Relaxed structures: Mg2SnSiN4

In Mg2SnSiN4, one Sn atom in 4 was replaced by Al or Bi. All runs used one cell of 32 atoms, in which the atoms and the lattice relaxed.

Mg2SnSiN4 (C2), relaxed in PBE (VASP):
{"group": "C2", "cell": {"a": 10.142, "b": 4.743, "c": 9.368, "beta": 117.79}, "sites": [["Mg", "4c", 0.1163, 0.8754, 0.9357], ["Mg", "4c", 0.1339, 0.8733, 0.44], ["N", "2a", 0, 0.5655, 0], ["N", "2b", 0, 0.6216, 0.5], ["N", "4c", 0.0209, 0.1549, 0.2461], ["N", "4c", 0.2337, 0.5967, 0.342], ["N", "4c", 0.2351, 0.1584, 0.1237], ["Si", "4c", 0.1224, 0.372, 0.1775], ["Sn", "4c", 0.1281, 0.3759, 0.6994]]}

Al substituting for Sn in Mg2SnSiN4 (C2), 1 in 4, spin-polarized, relaxed in PBE (VASP):
32
Lattice="-2.3629 -5.0313 -0.0116 2.3578 -0.6764 8.2347 -7.0689 5.0219 0.0111" pbc="T T T"
N -1.781 0.003 0.002
N -6.59 -0.019 0.119
Mg -2.906 -3.459 0.513
Mg -5.362 1.616 0.532
N -4.249 -2.029 1.292
N -6.539 3.169 1.356
Al -7.637 -0.44 1.641
Sn -2.954 -0.436 1.641
N -1.481 -3.808 2.048
N -4.006 1.293 2.097
Si -5.363 -2.387 2.634
Si -0.55 -2.412 2.627
N -6.395 -1.017 2.964
N -1.608 -1.055 3.092
Mg -0.555 0.711 3.537
Mg -5.349 0.681 3.578
N -4.418 -2.872 4.089
N -6.744 2.18 4.139
Mg -2.964 -1.423 4.645
Mg -5.294 3.645 4.584
N -1.612 -4.663 5.121
N -3.987 0.328 5.144
Si -0.596 -3.292 5.579
Si -2.976 1.711 5.569
N -3.997 3.046 6.119
N -1.643 -1.982 6.158
Sn -5.298 -0.273 6.649
Sn -0.591 -0.24 6.593
N 0.457 -3.702 6.944
N -1.929 1.322 6.95
Mg -2.993 -2.272 7.778
Mg -5.276 2.754 7.764

Bi substituting for Sn in Mg2SnSiN4 (C2), 1 in 4, spin-polarized, relaxed in PBE (VASP):
32
Lattice="-2.3825 -5.1311 0.0158 2.3761 -0.7347 8.3052 -7.142 5.1285 -0.0103" pbc="T T T"
N -1.798 -0.008 0.001
Mg -3.02 -3.474 0.497
Mg -5.337 1.617 0.478
N -4.313 -2.01 1.32
N -6.766 2.932 1.277
Bi -7.769 -0.434 1.656
Sn -2.966 -0.432 1.663
N -3.998 1.345 2.105
N -1.792 -3.678 2.172
Si -5.342 -2.462 2.703
Si -0.66 -2.448 2.704
N -1.615 -1.022 3.141
N -6.319 -1.081 3.216
Mg -5.339 0.745 3.612
Mg -0.619 0.736 3.666
N -6.846 2.191 4.142
N -4.44 -2.927 4.185
Mg -2.971 -1.442 4.692
Mg -5.354 3.66 4.7
N -1.622 -4.815 5.2
N -3.999 0.348 5.167
Si -0.612 -3.42 5.629
Si -2.985 1.725 5.631
N -1.631 -2.076 6.189
N -4.016 3.056 6.209
Sn -5.353 -0.298 6.616
Sn -0.591 -0.312 6.648
N 0.455 -3.843 6.99
N -1.903 1.293 6.982
Mg -2.969 -2.389 7.787
Mg -5.388 2.733 7.791
N -4.113 -0.735 8.214
